Relaxed structures: SnSi7

One point defect at a time was put into SnSi7: Sn-on-Si antisite (next to 4 Si); Sn vacancy; Si-on-Sn antisite. The perfect cell has 32 atoms. Its lattice was held, and the atoms relaxed.

A neutral Sn-on-Si antisite (next to 4 Si) in SnSi7 (P-43m), 32-atom cell, relaxed in PBE (VASP):
{"group": "I-42m", "cell": {"a": 11.225, "c": 11.225}, "sites": [["Si", "2b", 0, 0, 0.5], ["Si", "4c", 0, 0.5, 0], ["Si", "8i", 0.118, 0.118, 0.3696], ["Si", "8i", 0.1278, 0.1278, 0.8585], ["Si", "16j", 0.0005, 0.2527, 0.7465], ["Si", "16j", 0.1169, 0.3807, 0.1297], ["Sn", "2a", 0, 0, 0], ["Sn", "8i", 0.2481, 0.2481, 0.5005]]}

A neutral Si-on-Sn antisite in SnSi7 (P-43m), 32-atom cell, relaxed in PBE (VASP):
{"group": "I-43m", "cell": {"a": 11.225}, "sites": [["Si", "2a", 0, 0, 0], ["Si", "8c", 0.1222, 0.1222, 0.8778], ["Si", "24g", 0.0008, 0.2475, 0.2475], ["Si", "24g", 0.1308, 0.3675, 0.6325], ["Sn", "6b", 0, 0, 0.5]]}
